Relaxed structures: CdZn3SeTe3

Biaxial strain was applied to CdZn3SeTe3 in the (010) plane. Positive strain is tensile. Indices refer to the conventional cell of the ordered crystal (Amm2). The atoms and the rest of the lattice relaxed, so that the only stress is the imposed one.

CdZn3SeTe3 (Amm2), -0.5% biaxial strain in the (010) plane, relaxed in r2SCAN (our DFT code):
{"group": "Amm2", "cell": {"a": 4.309, "b": 8.664, "c": 12.188}, "sites": [["Cd", "2b", 0.5, 0, 0.0084], ["Se", "2a", 0, 0, 0.1358], ["Te", "2a", 0, 0, 0.6254], ["Te", "4e", 0.5, 0.2415, 0.3699], ["Zn", "2b", 0.5, 0, 0.4997], ["Zn", "4d", 0, 0.2408, 0.2454]]}

CdZn3SeTe3 (Amm2), -0.5% biaxial strain in the (010) plane, relaxed in PBEsol (our DFT code):
{"group": "Amm2", "cell": {"a": 4.276, "b": 8.598, "c": 12.083}, "sites": [["Cd", "2b", 0.5, 0, 0.0081], ["Se", "2a", 0, 0, 0.1354], ["Te", "2a", 0, 0, 0.6257], ["Te", "4e", 0.5, 0.2416, 0.37], ["Zn", "2b", 0.5, 0, 0.5], ["Zn", "4d", 0, 0.241, 0.2454]]}

CdZn3SeTe3 (Amm2), -0.5% biaxial strain in the (010) plane, relaxed in LDA (CP2K):
{"group": "Amm2", "cell": {"a": 4.245, "b": 8.541, "c": 12.001}, "sites": [["Cd", "2b", 0.5, 0, 0.008], ["Se", "2a", 0, 0, 0.1358], ["Te", "2a", 0, 0, 0.6257], ["Te", "4e", 0.5, 0.2412, 0.3699], ["Zn", "2b", 0.5, 0, 0.5001], ["Zn", "4d", 0, 0.2412, 0.2453]]}

CdZn3SeTe3 (Amm2), +0.5% biaxial strain in the (010) plane, relaxed in r2SCAN (our DFT code):
{"group": "Amm2", "cell": {"a": 4.353, "b": 8.598, "c": 12.31}, "sites": [["Cd", "2b", 0.5, 0, 0.0101], ["Se", "2a", 0, 0, 0.1357], ["Te", "2a", 0, 0, 0.624], ["Te", "4e", 0.5, 0.2423, 0.3692], ["Zn", "2b", 0.5, 0, 0.4996], ["Zn", "4d", 0, 0.2414, 0.2461]]}

CdZn3SeTe3 (Amm2), +0.5% biaxial strain in the (010) plane, relaxed in PBEsol (our DFT code):
{"group": "Amm2", "cell": {"a": 4.319, "b": 8.529, "c": 12.205}, "sites": [["Cd", "2b", 0.5, 0, 0.0097], ["Se", "2a", 0, 0, 0.1352], ["Te", "2a", 0, 0, 0.6243], ["Te", "4e", 0.5, 0.2423, 0.3693], ["Zn", "2b", 0.5, 0, 0.5], ["Zn", "4d", 0, 0.2415, 0.2461]]}

CdZn3SeTe3 (Amm2), +0.5% biaxial strain in the (010) plane, relaxed in LDA (CP2K):
{"group": "Amm2", "cell": {"a": 4.288, "b": 8.473, "c": 12.122}, "sites": [["Cd", "2b", 0.5, 0, 0.0097], ["Se", "2a", 0, 0, 0.1356], ["Te", "2a", 0, 0, 0.6242], ["Te", "4e", 0.5, 0.2419, 0.3691], ["Zn", "2b", 0.5, 0, 0.5001], ["Zn", "4d", 0, 0.2417, 0.2461]]}

CdZn3SeTe3 (Amm2), +1% biaxial strain in the (010) plane, relaxed in r2SCAN (our DFT code):
{"group": "Amm2", "cell": {"a": 4.374, "b": 8.566, "c": 12.371}, "sites": [["Cd", "2b", 0.5, 0, 0.0109], ["Se", "2a", 0, 0, 0.1356], ["Te", "2a", 0, 0, 0.6234], ["Te", "4e", 0.5, 0.2427, 0.3689], ["Zn", "2b", 0.5, 0, 0.4995], ["Zn", "4d", 0, 0.2417, 0.2465]]}

CdZn3SeTe3 (Amm2), +1% biaxial strain in the (010) plane, relaxed in PBEsol (our DFT code):
{"group": "Amm2", "cell": {"a": 4.34, "b": 8.497, "c": 12.266}, "sites": [["Cd", "2b", 0.5, 0, 0.0104], ["Se", "2a", 0, 0, 0.135], ["Te", "2a", 0, 0, 0.6237], ["Te", "4e", 0.5, 0.2426, 0.3689], ["Zn", "2b", 0.5, 0, 0.5001], ["Zn", "4d", 0, 0.2417, 0.2465]]}

CdZn3SeTe3 (Amm2), +1% biaxial strain in the (010) plane, relaxed in LDA (CP2K):
{"group": "Amm2", "cell": {"a": 4.309, "b": 8.44, "c": 12.182}, "sites": [["Cd", "2b", 0.5, 0, 0.0105], ["Se", "2a", 0, 0, 0.1355], ["Te", "2a", 0, 0, 0.6236], ["Te", "4e", 0.5, 0.2423, 0.3688], ["Zn", "2b", 0.5, 0, 0.5], ["Zn", "4d", 0, 0.242, 0.2464]]}

CdZn3SeTe3 (Amm2), +1% biaxial strain in the (010) plane, other dimensions held, relaxed in r2SCAN (our DFT code):
{"group": "Amm2", "cell": {"a": 4.374, "b": 8.63, "c": 12.371}, "sites": [["Cd", "2b", 0.5, 0, 0.0101], ["Se", "2a", 0, 0, 0.1356], ["Te", "2a", 0, 0, 0.624], ["Te", "4e", 0.5, 0.2423, 0.3692], ["Zn", "2b", 0.5, 0, 0.4996], ["Zn", "4d", 0, 0.2412, 0.2462]]}

CdZn3SeTe3 (Amm2), +1% biaxial strain in the (010) plane, other dimensions held, relaxed in PBEsol (our DFT code):
{"group": "Amm2", "cell": {"a": 4.34, "b": 8.563, "c": 12.266}, "sites": [["Cd", "2b", 0.5, 0, 0.0096], ["Se", "2a", 0, 0, 0.1351], ["Te", "2a", 0, 0, 0.6243], ["Te", "4e", 0.5, 0.2422, 0.3693], ["Zn", "2b", 0.5, 0, 0.5], ["Zn", "4d", 0, 0.2413, 0.2462]]}

CdZn3SeTe3 (Amm2), +1% biaxial strain in the (010) plane, other dimensions held, relaxed in LDA (CP2K):
{"group": "Amm2", "cell": {"a": 4.309, "b": 8.506, "c": 12.182}, "sites": [["Cd", "2b", 0.5, 0, 0.0097], ["Se", "2a", 0, 0, 0.1355], ["Te", "2a", 0, 0, 0.6242], ["Te", "4e", 0.5, 0.2419, 0.3691], ["Zn", "2b", 0.5, 0, 0.5001], ["Zn", "4d", 0, 0.2416, 0.2461]]}
